Relaxed structures from a DFT study of Mn on Si's site in SiC (F-43m)

They can include metastable forms and reference structures, such as a clean host or a free molecule. Learned potentials proposed many of the starting structures, and made any amorphous part.

A periodic cell (C36MnSi35, charge +3), relaxed in r2SCAN:
72
Lattice="0 -4.3567 8.7134 8.7134 0 4.3567 -4.3567 8.7134 0" pbc="T T T"
Mn 0.002 -0.002 0.004
C 1.051 1.064 1.049
C -1.088 3.272 1.09
Si 2.197 -0.037 2.197
Si -0.039 2.195 2.201
Si 2.17 4.347 2.172
Si -2.182 4.356 2.191
Si 0.003 6.522 2.176
C 1.088 -1.088 3.273
C -1.095 1.087 3.277
C 3.255 1.09 3.255
C 1.092 3.257 3.263
C -1.084 5.447 3.268
C 3.271 5.433 3.263
C 1.087 7.628 3.265
Si 2.162 6.512 4.316
Si 0.003 0.002 4.369
Si 4.346 -0.004 4.353
Si 2.177 2.173 4.361
Si 6.512 2.196 4.393
Si 4.358 4.344 4.362
Si -0.002 4.354 4.35
Si -2.166 6.539 4.359
C 3.269 -1.086 5.445
C 1.085 1.089 5.447
C 5.434 1.087 5.44
C 3.267 3.264 5.439
C -3.267 5.446 5.441
C 5.445 5.439 5.444
C 1.106 5.456 5.446
C 3.307 7.658 5.414
C -1.094 3.266 5.45
Si 0.036 -2.154 6.513
Si 4.362 -2.17 6.525
Si 2.185 0.012 6.527
Si 0.005 2.181 6.536
Si 4.348 2.185 6.54
Si -2.159 4.393 6.518
Si 2.186 4.351 6.532
Si 6.51 0.035 6.552
Si 4.393 6.516 6.556
C 1.087 -1.076 7.625
C 5.45 -1.091 7.623
C -1.099 1.101 7.623
C 3.269 1.09 7.628
C 1.093 3.272 7.621
C 5.444 3.269 7.624
C -1.079 5.45 7.626
C 3.264 5.457 7.615
C -3.303 3.302 7.666
Si 2.197 -2.155 8.675
Si 6.54 -2.178 8.715
Si -0.002 0.008 8.718
Si 4.347 0.001 8.711
Si 2.171 2.174 8.704
Si 6.523 2.187 8.719
Si 0.013 4.354 8.711
Si 4.362 4.36 8.704
Si -2.158 2.157 8.752
C 5.457 -3.262 9.812
C 3.265 -1.098 9.807
C 7.62 -1.094 9.812
C 1.09 1.09 9.801
C 5.448 1.097 9.819
C -1.083 3.271 9.8
C 3.27 3.274 9.795
Si 4.358 -2.185 10.894
Si 6.537 -0.001 10.9
Si 4.318 2.158 10.871
Si 2.158 4.321 10.867
C 7.675 -3.302 12.02
C 5.454 -1.102 11.978

A periodic cell (C36MnSi35, charge +3, atomic moments summing to 2 μB), relaxed in r2SCAN:
72
Lattice="0 -4.3567 8.7134 8.7134 0 4.3567 -4.3567 8.7134 0" pbc="T T T"
C 1.101 1.103 1.099
C -1.089 3.273 1.095
Si 2.196 -0.018 2.192
Si -0.02 2.18 2.189
Si -2.18 4.348 2.183
Si 2.176 4.341 2.175
Si 0.002 6.522 2.177
C 1.1 -1.083 3.276
C -1.09 1.096 3.277
C 3.272 1.098 3.269
C 1.087 3.269 3.266
C 3.261 5.442 3.26
C -1.084 5.451 3.27
C 1.085 7.629 3.261
Si 2.17 6.521 4.331
Si 0.002 -0.007 4.357
Si 4.361 -0.003 4.357
Si 2.185 2.173 4.359
Si 6.524 2.183 4.377
Si 0 4.346 4.355
Si 4.356 4.353 4.36
Si -2.17 6.529 4.358
C 3.274 -1.078 5.447
C 1.092 1.099 5.445
C -1.089 3.272 5.448
C 3.268 3.28 5.447
C -3.262 5.452 5.443
C 1.095 5.459 5.443
C 5.444 1.099 5.453
C 5.451 5.447 5.453
C 3.26 7.617 5.456
Si 0.02 -2.172 6.522
Si 2.181 -0.005 6.532
Si 6.528 0.018 6.541
Si -0.001 2.168 6.535
Si 4.353 2.175 6.539
Si -2.171 4.37 6.527
Si 2.182 4.353 6.535
Si 0.006 6.533 6.531
Si 4.381 6.525 6.548
C 1.091 -1.08 7.619
C 5.45 -1.079 7.623
C -1.089 1.097 7.627
C 3.265 1.1 7.623
C -3.258 3.256 7.615
C 1.086 3.28 7.619
C 5.448 3.274 7.631
C -1.084 5.456 7.615
C 3.268 5.458 7.627
Si 2.188 -2.177 8.691
Si 6.532 -2.182 8.713
Si 0 -0.012 8.715
Si 4.352 -0.008 8.71
Si -2.168 2.164 8.738
Si 2.17 2.169 8.709
Si 6.529 2.171 8.718
Si 4.355 4.349 8.715
Mn -4.355 4.356 8.711
Si -0.002 4.352 8.711
C 5.442 -3.257 9.799
C 3.264 -1.086 9.798
C 7.627 -1.082 9.807
C 1.085 1.092 9.799
C 5.445 1.096 9.809
C -1.083 3.272 9.805
C 3.259 3.269 9.794
Si 4.357 -2.184 10.892
Si 6.531 -0.007 10.894
Si 4.329 2.161 10.878
Si 2.163 4.338 10.876
C 7.613 -3.255 11.969
C 5.449 -1.084 11.983

A periodic cell (C36MnSi35, charge +1, atomic moments summing to 2 μB), relaxed in r2SCAN:
72
Lattice="0 -4.3567 8.7134 8.7134 0 4.3567 -4.3567 8.7134 0" pbc="T T T"
C 1.105 1.107 1.105
C -1.09 3.272 1.092
Si 2.192 -0.021 2.189
Si -0.023 2.187 2.191
Si -2.179 4.355 2.187
Si 0.002 6.527 2.178
C 1.093 -1.089 3.274
C -1.094 1.092 3.278
C 3.266 1.091 3.265
C 1.089 3.266 3.268
C -1.089 5.445 3.268
C 3.267 5.434 3.265
C 1.086 7.621 3.264
Si 2.17 6.522 4.33
Si 0.003 0.002 4.362
Si 4.355 -0.001 4.356
Si 2.177 2.178 4.359
Si 6.524 2.19 4.381
Si -0.003 4.357 4.355
Si 4.357 4.351 4.36
Si -2.169 6.537 4.358
C 3.271 -1.088 5.446
C 1.088 1.091 5.446
C 5.438 1.091 5.446
C -1.093 3.266 5.448
C 3.266 3.267 5.445
C -3.265 5.448 5.441
C 1.097 5.449 5.443
C 5.447 5.439 5.449
C 3.26 7.615 5.455
Si 0.025 -2.165 6.524
Si 4.364 -2.172 6.529
Si 2.182 0.006 6.531
Si 6.525 0.026 6.545
Si 0 2.18 6.536
Si 4.351 2.183 6.539
Si -2.168 4.382 6.527
Si 2.18 4.356 6.533
Si 4.383 6.526 6.547
C 1.091 -1.082 7.622
C 5.449 -1.09 7.622
C -1.094 1.091 7.624
C 3.267 1.089 7.623
C -3.259 3.257 7.615
C 1.089 3.268 7.621
C 5.443 3.267 7.627
C -1.078 5.45 7.62
C 3.268 5.449 7.621
Mn 0.001 -4.351 8.713
Si 2.191 -2.168 8.689
Si 6.539 -2.177 8.713
Si 0 0.003 8.715
Si 4.354 0.001 8.709
Si -2.168 2.168 8.739
Si 2.174 2.174 8.706
Si 6.528 2.183 8.72
Si 0.006 4.354 8.712
Si 4.358 4.358 8.711
C 5.45 -3.266 9.803
C 3.269 -1.091 9.802
C 7.622 -1.089 9.806
C 1.089 1.086 9.802
C 5.442 1.09 9.809
C -1.083 3.265 9.803
C 3.265 3.264 9.794
Si 4.358 -2.18 10.89
Si 2.174 -0.007 10.887
Si 6.533 0.001 10.895
Si 4.33 2.165 10.88
Si 2.17 4.333 10.879
C 7.611 -3.255 11.967
C 5.447 -1.093 11.98

A periodic cell (C36MnSi35, charge -1, atomic moments summing to 3.5 μB), relaxed in r2SCAN:
72
Lattice="0 -4.3567 8.7134 8.7134 0 4.3567 -4.3567 8.7134 0" pbc="T T T"
C 1.175 1.169 1.119
C -1.093 3.274 1.091
Si 2.187 0.005 2.164
Si 0.01 2.184 2.163
Si -2.181 4.357 2.18
Si 0.001 6.535 2.182
C -1.087 1.091 3.247
C 1.09 -1.091 3.254
C 3.278 1.092 3.272
C 1.093 3.277 3.271
C -1.093 5.445 3.269
C 3.257 5.449 3.272
C 1.082 7.62 3.272
Si 0.002 0.005 4.338
Si 4.36 0.003 4.361
Si -2.174 2.174 4.35
Si 2.182 2.183 4.352
Si 6.519 2.199 4.352
Si -0.004 4.35 4.355
Si 4.348 4.372 4.358
Si -2.184 6.535 4.358
Si 2.162 6.524 4.369
C 3.268 -1.089 5.445
C 1.095 1.088 5.436
C 5.439 1.098 5.448
C -1.082 3.257 5.433
C 3.265 3.273 5.448
C 1.068 5.424 5.446
C -3.267 5.444 5.457
C 5.449 5.441 5.45
C 3.184 7.543 5.489
Si -0.008 -2.17 6.545
Si 2.181 0.002 6.533
Si 6.53 -0.01 6.52
Si 0.001 2.169 6.532
Si 4.355 2.183 6.537
Si -2.173 4.341 6.545
Si 2.172 4.355 6.539
Si 0.001 6.53 6.535
Si 4.342 6.528 6.526
C 1.103 -1.087 7.62
C 5.432 -1.09 7.63
C -1.065 1.065 7.625
C 3.265 1.096 7.625
C -3.179 3.187 7.59
C 1.087 3.259 7.627
C 5.444 3.268 7.629
C -1.084 5.444 7.62
C 3.265 5.431 7.64
Mn 0.002 -4.353 8.712
Si 2.198 -2.168 8.711
Si 6.534 -2.176 8.713
Si 0.012 -0.01 8.714
Si 4.361 0.007 8.712
Si -2.163 2.159 8.709
Si 2.181 2.18 8.724
Si -0.003 4.354 8.711
Si 4.355 4.353 8.731
C 5.435 -3.266 9.795
C 3.283 -1.068 9.801
C 7.627 -1.077 9.784
C 1.091 1.086 9.807
C 5.451 1.089 9.792
C -1.081 3.256 9.801
C 3.266 3.265 9.823
Si 4.359 -2.165 10.891
Si 2.186 0.003 10.894
Si 6.539 0.003 10.889
Si 4.368 2.173 10.908
Si 2.171 4.369 10.91
C 7.544 -3.177 11.946
C 5.427 -1.061 11.982

A periodic cell (C36MnSi35, charge -3, atomic moments summing to 2.8 μB), relaxed in r2SCAN:
72
Lattice="0 -4.3567 8.7134 8.7134 0 4.3567 -4.3567 8.7134 0" pbc="T T T"
C -1.09 3.271 1.094
C 1.181 1.185 1.163
Si 2.172 0.013 2.16
Si 0.024 2.178 2.171
Si -2.184 4.358 2.176
Si 2.182 4.355 2.181
Si -0.005 6.536 2.175
C 1.094 -1.087 3.266
C -1.086 1.094 3.263
C 3.281 1.088 3.281
C 1.091 3.283 3.279
C -1.092 5.443 3.268
C 3.257 5.448 3.267
C 1.072 7.617 3.265
Si 0.004 0.002 4.346
Si 4.364 0.002 4.364
Si -2.178 2.176 4.358
Si 2.178 2.183 4.351
Si 6.532 2.179 4.356
Si 0.003 4.353 4.358
Si 4.352 4.37 4.356
Si -2.187 6.536 4.355
Si 2.168 6.543 4.362
C 3.27 -1.093 5.448
C 1.093 1.087 5.439
C -1.078 3.267 5.432
C -3.266 5.442 5.444
C 1.073 5.434 5.439
C 5.444 5.443 5.447
C 5.438 1.096 5.454
C 3.264 3.272 5.452
C 3.164 7.565 5.496
Si 2.175 -0.001 6.536
Si 6.532 -0.001 6.528
Si 0.001 2.175 6.532
Si 4.357 2.182 6.54
Si -2.187 4.343 6.549
Si 2.17 4.365 6.536
Si 0.01 6.533 6.54
Si 4.352 6.559 6.513
Si 0.005 -2.197 6.559
C -3.178 3.175 7.536
C 1.101 -1.091 7.622
C 5.436 -1.083 7.634
C -1.074 1.072 7.626
C 3.267 1.088 7.627
C 1.09 3.262 7.622
C 5.445 3.267 7.629
C -1.082 5.446 7.618
C 3.27 5.444 7.627
Si 2.177 -2.187 8.723
Si 6.531 -2.175 8.712
Si 0.01 -0.009 8.709
Si 4.366 0.002 8.719
Si -2.187 2.185 8.697
Si 2.174 2.175 8.716
Mn -4.337 4.357 8.717
Si -0.002 4.36 8.706
Si 4.357 4.357 8.721
C 5.439 -3.271 9.794
C 3.284 -1.072 9.802
C 7.63 -1.089 9.798
C 1.089 1.082 9.805
C 5.447 1.079 9.789
C -1.08 3.265 9.797
C 3.264 3.26 9.805
Si 4.361 -2.173 10.894
Si 6.534 -0.001 10.893
Si 4.376 2.18 10.902
Si 2.171 4.357 10.904
C 7.537 -3.211 11.937
C 5.434 -1.073 11.988

A periodic cell (C36MnSi35, charge -3, atomic moments summing to 3.9 μB), relaxed in r2SCAN:
72
Lattice="0 -4.3567 8.7134 8.7134 0 4.3567 -4.3567 8.7134 0" pbc="T T T"
C -1.087 3.266 1.092
C 1.192 1.178 1.181
Si 2.183 0.02 2.176
Si 0.027 2.176 2.172
Si -2.176 4.357 2.173
Si 2.187 4.365 2.187
Si 0.001 6.542 2.181
C 1.096 -1.091 3.264
C -1.083 1.095 3.256
C 3.291 1.09 3.291
C 1.098 3.289 3.281
C -1.089 5.446 3.265
C 3.261 5.458 3.272
C 1.086 7.623 3.27
Si 0.002 0.007 4.339
Si 6.538 2.179 4.337
Si 4.371 0.003 4.367
Si -2.17 2.173 4.352
Si 2.187 2.185 4.354
Si 0.002 4.357 4.356
Si 4.351 4.377 4.358
Si -2.184 6.534 4.356
Si 2.176 6.543 4.38
C 3.269 -1.092 5.446
C 1.096 1.087 5.439
C -1.073 3.263 5.424
C -3.266 5.443 5.445
C 5.451 1.094 5.454
C 3.268 3.275 5.454
C 1.068 5.429 5.45
C 5.447 5.448 5.452
C 3.171 7.533 5.537
Si -0.021 -2.185 6.536
Si 2.177 -0.006 6.536
Si 6.54 -0.017 6.531
Si -0.002 2.171 6.53
Si 4.361 2.179 6.536
Si -2.184 4.333 6.539
Si 2.173 4.36 6.543
Si -0.004 6.528 6.542
Si 4.337 6.54 6.534
C -3.17 3.172 7.535
C 1.097 -1.099 7.619
C 5.424 -1.088 7.634
C -1.067 1.064 7.624
C 3.263 1.091 7.621
C 1.083 3.26 7.624
C 5.449 3.267 7.626
C -1.097 5.44 7.618
C 3.267 5.426 7.646
Mn 0.002 -4.35 8.711
Si 2.18 -2.186 8.731
Si 6.525 -2.178 8.712
Si 0.01 -0.013 8.711
Si 4.358 0.003 8.714
Si -2.177 2.179 8.694
Si 2.178 2.179 8.718
Si 4.355 4.349 8.727
Si -0.016 4.357 8.705
C 5.419 -3.27 9.783
C 3.278 -1.064 9.805
C 7.626 -1.073 9.776
C 1.089 1.086 9.806
C 5.447 1.08 9.78
C -1.088 3.261 9.804
C 3.261 3.259 9.809
Si 4.356 -2.169 10.893
Si 6.536 0.003 10.886
Si 4.377 2.181 10.899
Si 2.174 4.377 10.897
C 7.521 -3.175 11.887
C 5.429 -1.06 11.983

A periodic cell (C36MnSi35, charge -2, atomic moments summing to 4.1 μB), relaxed in r2SCAN:
72
Lattice="0 -4.3567 8.7134 8.7134 0 4.3567 -4.3567 8.7134 0" pbc="T T T"
C -1.087 3.267 1.092
C 1.188 1.179 1.183
Si 2.181 0.019 2.177
Si 0.026 2.178 2.173
Si -2.177 4.357 2.172
Si 2.186 4.364 2.187
Si 0 6.541 2.18
C 1.095 -1.091 3.266
C -1.083 1.096 3.257
C 3.292 1.09 3.289
C 1.096 3.289 3.283
C -1.09 5.447 3.266
C 3.26 5.457 3.272
C 1.089 7.622 3.27
Si 0.003 0.007 4.339
Si 6.54 2.181 4.336
Si 4.373 0.003 4.366
Si -2.171 2.172 4.351
Si 2.187 2.185 4.354
Si 0.001 4.357 4.358
Si 4.351 4.377 4.357
Si -2.184 6.534 4.357
Si 2.178 6.541 4.383
C 3.27 -1.092 5.445
C 1.097 1.088 5.439
C -1.074 3.261 5.425
C -3.266 5.443 5.445
C 5.454 1.094 5.452
C 3.269 3.275 5.453
C 1.068 5.43 5.451
C 5.447 5.447 5.452
C 3.176 7.533 5.541
Si -0.02 -2.181 6.533
Si 2.179 -0.005 6.535
Si 6.541 -0.017 6.534
Si -0.002 2.171 6.529
Si 4.363 2.179 6.533
Si -2.184 4.332 6.535
Si 2.172 4.359 6.542
Si -0.005 6.529 6.542
Si 4.337 6.537 6.537
C -3.176 3.173 7.533
C 1.099 -1.097 7.619
C 5.424 -1.09 7.635
C -1.068 1.065 7.624
C 3.264 1.093 7.621
C 1.081 3.259 7.625
C 5.448 3.268 7.626
C -1.1 5.44 7.619
C 3.266 5.424 7.646
Mn 0 -4.352 8.713
Si 2.178 -2.184 8.732
Si 6.528 -2.177 8.713
Si 0.01 -0.015 8.711
Si 4.358 0.002 8.714
Si -2.181 2.178 8.694
Si 2.178 2.179 8.719
Si 4.354 4.348 8.728
Si -0.018 4.356 8.707
C 5.419 -3.27 9.783
C 3.278 -1.064 9.804
C 7.628 -1.071 9.776
C 1.088 1.086 9.805
C 5.446 1.079 9.78
C -1.091 3.261 9.803
C 3.262 3.259 9.809
Si 4.357 -2.168 10.892
Si 6.536 0.003 10.883
Si 4.376 2.179 10.897
Si 2.176 4.378 10.895
C 7.528 -3.173 11.885
C 5.429 -1.061 11.983

A periodic cell (C36MnSi35, atomic moments summing to 2.8 μB), relaxed in r2SCAN:
72
Lattice="0 -4.3567 8.7134 8.7134 0 4.3567 -4.3567 8.7134 0" pbc="T T T"
C 1.111 1.117 1.142
C -1.09 3.267 1.091
Si 2.184 -0.009 2.194
Si -0.01 2.181 2.194
Si -2.179 4.36 2.179
Si 2.178 4.358 2.181
Si 0.003 6.532 2.175
C 1.094 -1.09 3.278
C -1.094 1.093 3.276
C 3.274 1.088 3.277
C 1.095 3.273 3.273
C -1.086 5.448 3.264
C 3.27 5.451 3.268
C 1.093 7.621 3.265
Si 0.001 0.006 4.356
Si 4.365 -0.001 4.362
Si -2.177 2.181 4.359
Si 2.181 2.182 4.36
Si 6.536 2.176 4.364
Si 0.005 4.359 4.351
Si 4.356 4.362 4.361
Si -2.172 6.536 4.355
Si 2.18 6.539 4.361
Mn 4.355 8.702 4.358
C 3.272 -1.092 5.445
C 1.092 1.089 5.445
C -1.076 3.268 5.43
C 3.269 3.271 5.45
C -3.261 5.448 5.433
C 1.091 5.447 5.45
C 5.444 5.454 5.45
C 5.448 1.088 5.452
C 3.226 7.604 5.527
Si 0.012 -2.174 6.514
Si 4.359 -2.175 6.539
Si 2.183 0.001 6.531
Si 0.001 2.181 6.529
Si 4.358 2.179 6.537
Si -2.168 4.362 6.51
Si 2.179 4.358 6.539
Si 6.524 0.003 6.561
Si 4.358 6.535 6.557
C -3.227 3.252 7.548
C 1.091 -1.091 7.616
C 5.429 -1.089 7.639
C -1.088 1.086 7.62
C 3.266 1.089 7.622
C 1.085 3.266 7.623
C 5.447 3.267 7.624
C -1.092 5.445 7.617
C 3.266 5.436 7.636
Si 2.178 -2.18 8.705
Si 6.531 -2.177 8.714
Si 0.001 -0.004 8.712
Si 4.348 -0.002 8.717
Si -2.179 2.183 8.714
Si 2.175 2.176 8.706
Si -0.006 4.357 8.708
Si 4.36 4.353 8.714
C 5.437 -3.269 9.799
C 3.266 -1.088 9.808
C 7.624 -1.081 9.793
C 1.09 1.086 9.799
C 5.443 1.083 9.8
C -1.09 3.268 9.803
C 3.264 3.26 9.792
Si 4.355 -2.181 10.894
Si 6.535 -0.001 10.889
Si 4.353 2.175 10.876
Si 2.175 4.345 10.875
C 7.606 -3.239 11.921
C 5.443 -1.087 11.981

A periodic cell (C72MnSi71, charge +1, atomic moments summing to 2 μB), relaxed in r2SCAN:
144
Lattice="-8.7134 -6.535 6.535 -8.7134 -6.535 -6.535 8.7134 -6.535 6.535" pbc="T T T"
Si -6.524 -6.559 -4.345
C -7.621 -7.629 -3.26
C -5.447 -5.448 -3.269
Si -10.888 -8.71 -2.178
Si -6.529 -8.72 -2.169
Si -8.713 -6.536 -2.172
Si -4.355 -6.543 -2.177
C -11.977 -9.8 -1.092
C -7.623 -9.804 -1.086
C -3.265 -9.806 -1.086
C -9.802 -7.623 -1.089
C -5.443 -7.628 -1.086
C -3.269 -5.449 -1.092
Si -10.89 -10.893 -0.002
Si -6.536 -10.893 0.003
Si -2.189 -10.882 0.025
Si -8.713 -8.714 0
Si -4.357 -8.713 0.008
Si 0.001 -8.707 0
Si -6.534 -6.535 0.001
Si -2.179 -6.535 0
Si -4.358 -4.358 -0.007
Si 0 -4.363 0
Si -2.19 -2.189 -0.023
Mn 0.001 -0.005 0
C -11.979 -11.982 1.089
C -7.625 -11.98 1.091
C -3.275 -11.977 1.094
C 1.102 -11.971 1.101
C -9.802 -9.803 1.087
C -5.449 -9.8 1.093
C -1.091 -9.796 1.093
C -7.624 -7.624 1.09
C -3.269 -7.622 1.093
C 1.09 -7.625 1.089
C -5.444 -5.443 1.087
C -1.089 -5.445 1.089
C -3.266 -3.266 1.088
C 1.093 -3.274 1.093
C -1.102 -1.101 1.102
Si -10.89 -13.073 2.178
Si -6.536 -13.068 2.178
Si -2.189 -13.046 2.19
Si -13.069 -10.897 2.174
Si -8.717 -10.894 2.176
Si -4.365 -10.885 2.186
Si -0.021 -10.881 2.19
Si -10.896 -8.72 2.17
Si -6.537 -8.71 2.179
Si -2.183 -8.704 2.186
Si 2.176 -8.713 2.176
Si -8.713 -6.535 2.173
Si -4.355 -6.528 2.178
Si 0.001 -6.535 2.179
Si -2.175 -4.357 2.176
Si 2.184 -4.366 2.186
Si 0.023 -2.19 2.19
C -11.976 -14.163 3.271
C -7.623 -14.157 3.267
C -3.265 -14.158 3.266
C -9.802 -11.983 3.267
C -5.449 -11.978 3.27
C -1.091 -11.978 3.274
C -11.984 -9.806 3.265
C -7.624 -9.801 3.27
C -3.269 -9.8 3.271
C 1.089 -9.805 3.266
C -9.805 -7.628 3.262
C -5.446 -7.623 3.27
C -1.089 -7.622 3.269
C 3.264 -7.628 3.265
C -3.263 -5.443 3.266
C 1.09 -5.448 3.269
C -1.088 -3.266 3.266
C 3.271 -3.271 3.272
Si -8.734 -8.725 4.346
Si -6.522 -6.511 4.346
Si -10.887 -15.249 4.361
Si -6.529 -15.24 4.351
Si -8.713 -13.07 4.357
Si -4.357 -13.063 4.359
Si -10.896 -10.901 4.35
Si -6.538 -10.892 4.361
Si -2.182 -10.885 4.366
Si 2.175 -10.896 4.357
Si -4.355 -8.709 4.362
Si -0.004 -8.711 4.359
Si 4.348 -8.721 4.35
Si -2.176 -6.532 4.358
Si 2.178 -6.538 4.358
Si 0.005 -4.359 4.359
Si 4.357 -4.362 4.362
Si -4.347 -4.35 4.351
C -7.62 -16.332 5.443
C -9.802 -14.159 5.447
C -5.444 -14.157 5.444
C -7.624 -11.98 5.447
C -3.268 -11.978 5.449
C 1.089 -11.982 5.446
C -9.805 -9.809 5.443
C -5.446 -9.801 5.448
C -1.089 -9.801 5.449
C 3.264 -9.805 5.443
C -7.609 -7.637 5.434
C -3.265 -7.623 5.448
C 1.088 -7.625 5.445
C 5.437 -7.628 5.442
C -5.437 -5.442 5.443
C -1.087 -5.445 5.446
C 3.267 -5.447 5.448
Si -6.523 -17.417 6.512
Si -4.355 -15.248 6.528
Si -6.534 -13.07 6.536
Si -2.179 -13.07 6.536
Si -4.355 -10.893 6.543
Si 0.001 -10.891 6.536
Si -2.176 -8.713 6.539
Si 2.178 -8.713 6.533
Si -4.35 -6.535 6.536
Si 0.001 -6.535 6.536
Si 4.351 -6.535 6.536
Si -6.522 -8.725 6.56
C -5.447 -16.34 7.623
C -3.269 -14.162 7.622
C -5.443 -11.983 7.628
C -1.088 -11.982 7.625
C -3.263 -9.805 7.629
C 1.09 -9.801 7.622
C -5.437 -7.628 7.63
C -1.087 -7.626 7.626
C 3.267 -7.623 7.624
Si -4.357 -13.077 8.713
Si -2.174 -10.896 8.714
Si 2.184 -10.885 8.705
Si -4.346 -8.721 8.722
Si 0.005 -8.712 8.712
Si 4.357 -8.709 8.709
C -3.265 -11.983 9.806
C 1.093 -11.978 9.796
C -1.087 -9.806 9.806
C 3.271 -9.8 9.8
Si -2.189 -13.095 10.882
Si 0.023 -10.882 10.882
C -1.101 -11.972 11.972

A periodic cell (C72MnSi71, charge -1, atomic moments summing to 3.5 μB), relaxed in r2SCAN:
144
Lattice="-8.7134 -6.535 6.535 -8.7134 -6.535 -6.535 8.7134 -6.535 6.535" pbc="T T T"
Si -6.531 -6.525 -4.379
C -7.628 -7.621 -3.288
C -5.438 -5.443 -3.263
Si -13.07 -10.894 -2.174
Si -4.36 -10.883 -2.179
Si -10.889 -8.715 -2.182
Si -6.544 -8.706 -2.191
Si -8.714 -6.536 -2.195
Si -4.358 -6.532 -2.179
C -14.15 -11.976 -1.086
C -11.977 -9.801 -1.089
C -7.625 -9.801 -1.093
C -3.294 -9.776 -1.088
C -9.796 -7.626 -1.094
C -5.46 -7.614 -1.094
C -3.271 -5.448 -1.087
Si -10.891 -10.89 0.003
Si -6.536 -10.889 -0.003
Si -2.197 -10.874 -0.006
Si -8.713 -8.714 0.001
Si -4.372 -8.7 -0.005
Si -0.001 -8.711 -0.001
Si -6.548 -6.535 -0.001
Si -2.179 -6.535 -0.001
Si -4.373 -4.369 0.003
Si 0 -4.36 -0.001
Si -2.197 -2.199 0.005
Mn 0 -0.001 0
C -11.981 -11.98 1.09
C -7.623 -11.983 1.085
C -3.278 -11.977 1.084
C 1.173 -11.896 1.119
C -9.802 -9.802 1.093
C -5.449 -9.8 1.088
C -1.096 -9.79 1.084
C -7.63 -7.625 1.093
C -3.271 -7.621 1.085
C 1.088 -7.622 1.091
C -5.461 -5.455 1.092
C -1.09 -5.449 1.09
C -3.295 -3.296 1.087
C 1.093 -3.281 1.085
C -1.177 -1.177 1.123
Si -10.893 -13.07 2.177
Si -6.534 -13.071 2.177
Si -2.184 -13.083 2.157
Si -13.068 -10.883 2.178
Si -8.71 -10.895 2.177
Si -4.358 -10.895 2.172
Si 0.007 -10.886 2.156
Si -10.884 -8.707 2.189
Si -6.537 -8.715 2.182
Si -2.179 -8.712 2.173
Si 2.183 -8.711 2.176
Si -8.713 -6.535 2.194
Si -4.359 -6.538 2.177
Si -0.001 -6.535 2.18
Si -2.184 -4.36 2.177
Si 2.177 -4.359 2.174
Si -0.012 -2.184 2.156
C -1.086 -11.985 3.248
C -9.802 -16.327 3.261
C -11.984 -14.158 3.265
C -7.624 -14.159 3.264
C -3.277 -14.163 3.274
C -9.803 -11.983 3.265
C -5.443 -11.984 3.265
C -11.978 -9.8 3.273
C -7.624 -9.815 3.262
C -3.264 -9.806 3.261
C 1.087 -9.792 3.271
C -9.799 -7.621 3.286
C -5.437 -7.626 3.261
C -1.091 -7.623 3.269
C 3.269 -7.622 3.269
C -3.271 -5.449 3.269
C 1.089 -5.447 3.269
C -1.089 -3.28 3.273
C 3.263 -3.265 3.261
Si -2.172 -10.9 4.345
Si -8.724 -17.422 4.378
Si -10.897 -15.246 4.357
Si -6.536 -15.248 4.36
Si -8.713 -13.071 4.354
Si -4.356 -13.075 4.358
Si -10.891 -10.894 4.36
Si -6.53 -10.896 4.358
Si 2.175 -10.89 4.352
Si -8.704 -8.72 4.377
Si -4.356 -8.723 4.355
Si 0.002 -8.711 4.357
Si 4.355 -8.712 4.36
Si -6.531 -6.546 4.378
Si -2.181 -6.537 4.357
Si 2.179 -6.534 4.357
Si -0.004 -4.36 4.358
C -9.887 -18.43 5.413
C -7.621 -16.325 5.448
C -9.803 -14.156 5.444
C -5.444 -14.158 5.449
C -7.624 -11.985 5.444
C -3.254 -11.992 5.442
C 1.083 -11.98 5.44
C -9.807 -9.816 5.449
C -5.42 -9.831 5.448
C -1.089 -9.805 5.441
C 3.263 -9.805 5.446
C -7.538 -7.71 5.413
C -3.269 -7.627 5.444
C 1.089 -7.623 5.448
C 5.435 -7.629 5.448
C -1.091 -5.449 5.449
C 3.267 -5.444 5.444
Si -6.518 -17.407 6.539
Si -4.341 -15.237 6.538
Si -6.535 -13.072 6.535
Si -2.166 -13.071 6.535
Si -4.343 -10.906 6.531
Si -0.001 -10.892 6.534
Si -6.518 -8.733 6.529
Si -2.179 -8.717 6.531
Si 2.177 -8.716 6.537
Si -4.357 -6.535 6.535
Si -0.001 -6.536 6.535
Si 4.356 -6.535 6.534
C -5.42 -16.311 7.622
C -3.254 -14.151 7.628
C -5.444 -11.985 7.621
C -1.083 -11.981 7.628
C -3.265 -9.806 7.622
C 1.087 -9.805 7.626
C -5.437 -7.629 7.62
C -1.091 -7.623 7.619
C 3.267 -7.627 7.624
Si -4.355 -13.068 8.712
Si -2.176 -10.891 8.716
Si 2.169 -10.899 8.724
Si -4.356 -8.712 8.708
Si -0.003 -8.711 8.711
Si 4.354 -8.722 8.713
C -3.277 -11.978 9.797
C 1.085 -11.984 9.821
C 3.264 -9.806 9.807
Si -2.183 -13.06 10.912
